Crystal record: W2IrRh3Al2 (Cmcm)

This crystal was derived from WRh2Al (P4/mmm) by replacing 25% of the Rh by Ir in an ordered pattern, then rearranging the Ir and Rh atoms into a pattern of space group Cmcm.

We optimised the atoms and lattice with plane-wave r2SCAN in our DFT code, keeping the symmetry. We then ran the hybrid HSE06 (our DFT code) on the result. For comparison we relaxed it with PBEsol (our DFT code).

Computing times, on virtual CPUs of a shared AMD EPYC server
Method | k-points | One run
r2SCAN (our DFT code) | 5×6×6 | 1.7 min on 1 CPU
r2SCAN (GPAW) | 5×6×6 | not given
PBEsol (our DFT code) | 5×6×6 | 70 s on 1 CPU
OFR2 (VASP) | 5×6×6 | not given
HSE06 (our DFT code) | 5×6×6 | 3.3 min on 8 CPUs
One run is the wall time to compute the 16-atom cell from scratch, at fixed geometry with those k-points, plus any analysis of its bands, orbitals and charges, which differs between methods.

HSE06 tends to make a metal's bands too wide and its moments too large, so a GGA is often nearer to measurement. The density of states is a broadened average over interpolated bands, and can be 20% or more from the value at the Fermi level itself.

The crystal is orthorhombic (Cmcm). Its primitive cell in extended XYZ format, in Å:
16
Lattice="0 0 -5.6457 -5.6606 0 0 2.8303 6.9822 0" pbc="T T T"
Al -1.412 3.48 -1.411
Al -4.249 3.48 -4.234
Al -4.249 3.48 -1.411
Al -1.412 3.48 -4.234
Ir -2.83 5.117 0
Ir -2.83 1.843 -2.823
Rh 0 5.08 -2.823
Rh -2.83 5.074 -2.823
Rh 0 5.08 0
Rh -2.83 1.886 0
Rh 0 1.879 -2.823
Rh 0 1.879 0
W -1.415 6.971 -1.411
W 1.415 6.971 -4.234
W 1.415 6.971 -1.411
W -1.415 6.971 -4.234

At 0 K, PBEsol finds no imaginary vibration at the zone centre.

Property | Method and value
Formation energy (eV/atom) | r2SCAN gives −0.655, PBEsol gives −0.628
Volume per atom (Å³) | r2SCAN gives 13.95, PBEsol gives 13.83
Bulk modulus (GPa) | PBEsol gives 273
Density of states within 0.4 eV of E_F (states/eV per atom) | r2SCAN gives 0.32, HSE06 gives 0.22, PBEsol gives 0.35
Shear modulus (GPa) | PBEsol gives 159
Debye temperature from elasticity (K) | PBEsol gives 467

It has no band gap in r2SCAN, and the states at the Fermi level are mainly W d and Rh d. It has none in HSE06 either.